Relaxed structures: LaAuZn2In

In LaAuZn2In, one In atom in 5 was replaced by Mg or Pb. All runs used one cell of 25 atoms, in which the atoms and the lattice relaxed.

LaAuZn2In (I-4m2), relaxed in r2SCAN:
{"group": "I-4m2", "cell": {"a": 4.412, "c": 11.005}, "sites": [["Au", "2c", 0, 0.5, 0.25], ["In", "2d", 0, 0.5, 0.75], ["La", "2a", 0, 0, 0], ["Zn", "4e", 0, 0, 0.3893]]}

LaAuZn2In (I-4m2), relaxed in PBEsol:
{"group": "I-4m2", "cell": {"a": 4.355, "c": 10.968}, "sites": [["Au", "2c", 0, 0.5, 0.25], ["In", "2d", 0, 0.5, 0.75], ["La", "2a", 0, 0, 0], ["Zn", "4e", 0, 0, 0.3901]]}

LaAuZn2In (I-4m2), relaxed in HSE06:
{"group": "I-4m2", "cell": {"a": 4.427, "c": 11.112}, "sites": [["Au", "2c", 0, 0.5, 0.25], ["In", "2d", 0, 0.5, 0.75], ["La", "2a", 0, 0, 0], ["Zn", "4e", 0, 0, 0.389]]}

Mg substituting for In in LaAuZn2In (I-4m2), 1 in 5, relaxed in r2SCAN:
{"group": "I-4", "cell": {"a": 9.825, "c": 11.077}, "sites": [["Au", "2c", 0, 0.5, 0.25], ["Au", "8g", 0.0961, 0.2122, 0.7516], ["In", "8g", 0.1067, 0.1938, 0.2507], ["La", "2b", 0, 0, 0.5], ["La", "8g", 0.1006, 0.702, 0.0082], ["Mg", "2d", 0, 0.5, 0.75], ["Zn", "4e", 0, 0, 0.1113], ["Zn", "8g", 0.0968, 0.6961, 0.6037], ["Zn", "8g", 0.1, 0.7052, 0.3831]]}

Mg substituting for In in LaAuZn2In (I-4m2), 1 in 5, relaxed in PBEsol:
{"group": "I-4", "cell": {"a": 9.672, "c": 11.094}, "sites": [["Au", "2c", 0, 0.5, 0.25], ["Au", "8g", 0.097, 0.2101, 0.7518], ["In", "8g", 0.1062, 0.1944, 0.2504], ["La", "2b", 0, 0, 0.5], ["La", "8g", 0.101, 0.7023, 0.0079], ["Mg", "2d", 0, 0.5, 0.75], ["Zn", "4e", 0, 0, 0.11], ["Zn", "8g", 0.0963, 0.6963, 0.6034], ["Zn", "8g", 0.0996, 0.7045, 0.3852]]}

Mg substituting for In in LaAuZn2In (I-4m2), 1 in 5, relaxed in HSE06:
{"group": "I-4", "cell": {"a": 9.829, "c": 11.26}, "sites": [["Au", "2c", 0, 0.5, 0.25], ["Au", "8g", 0.0969, 0.2117, 0.752], ["In", "8g", 0.1091, 0.1925, 0.2504], ["La", "2b", 0, 0, 0.5], ["La", "8g", 0.1009, 0.7028, 0.0098], ["Mg", "2d", 0, 0.5, 0.75], ["Zn", "4e", 0, 0, 0.1112], ["Zn", "8g", 0.0956, 0.6956, 0.6027], ["Zn", "8g", 0.0987, 0.7053, 0.3825]]}

Pb substituting for In in LaAuZn2In (I-4m2), 1 in 5, relaxed in r2SCAN:
{"group": "I-4", "cell": {"a": 9.901, "c": 11.005}, "sites": [["Au", "2c", 0, 0.5, 0.25], ["Au", "8g", 0.1033, 0.1932, 0.7493], ["In", "8g", 0.0972, 0.2038, 0.248], ["La", "2b", 0, 0, 0.5], ["La", "8g", 0.1001, 0.7001, 0.9967], ["Pb", "2d", 0, 0.5, 0.75], ["Zn", "4e", 0, 0, 0.1101], ["Zn", "8g", 0.0984, 0.6976, 0.3925], ["Zn", "8g", 0.1027, 0.7067, 0.6127]]}

Pb substituting for In in LaAuZn2In (I-4m2), 1 in 5, relaxed in PBEsol:
{"group": "I-4", "cell": {"a": 9.758, "c": 10.996}, "sites": [["Au", "2c", 0, 0.5, 0.25], ["Au", "8g", 0.1026, 0.1942, 0.7493], ["In", "8g", 0.0977, 0.203, 0.248], ["La", "2b", 0, 0, 0.5], ["La", "8g", 0.1, 0.7, 0.9973], ["Pb", "2d", 0, 0.5, 0.75], ["Zn", "4e", 0, 0, 0.1091], ["Zn", "8g", 0.0985, 0.6979, 0.3926], ["Zn", "8g", 0.1031, 0.7066, 0.611]]}

Pb substituting for In in LaAuZn2In (I-4m2), 1 in 5, relaxed in HSE06:
{"group": "I-4", "cell": {"a": 9.926, "c": 11.119}, "sites": [["Au", "2c", 0, 0.5, 0.25], ["Au", "8g", 0.1032, 0.1938, 0.7493], ["In", "8g", 0.0972, 0.2038, 0.2479], ["La", "2b", 0, 0, 0.5], ["La", "8g", 0.1, 0.7, 0.9966], ["Pb", "2d", 0, 0.5, 0.75], ["Zn", "4e", 0, 0, 0.1104], ["Zn", "8g", 0.0984, 0.6978, 0.3922], ["Zn", "8g", 0.1026, 0.7066, 0.6131]]}
